Relaxed structures: InGaS2

In InGaS2, one Ga atom in 7 was replaced by Zn or Sn. All runs used one cell of 28 atoms, in which the atoms and the lattice relaxed.

Zn substituting for Ga in InGaS2 (R3m), 1 in 7, relaxed in PBE+D3(BJ) (GPAW):
{"group": "R3", "cell": {"a": 9.913, "c": 23.118}, "sites": [["Ga", "9b", 0.0482, 0.2375, 0.9243], ["Ga", "9b", 0.141, 0.7121, 0.2576], ["In", "3a", 0, 0, 0.1507], ["In", "9b", 0.0471, 0.2373, 0.811], ["In", "9b", 0.1429, 0.7136, 0.1444], ["S", "3a", 0, 0, 0.7561], ["S", "3a", 0, 0, 0.9685], ["S", "9b", 0.0455, 0.2377, 0.6346], ["S", "9b", 0.0471, 0.2379, 0.4232], ["S", "9b", 0.1387, 0.7156, 0.9676], ["S", "9b", 0.1453, 0.7136, 0.7585], ["Zn", "3a", 0, 0, 0.2651]]}
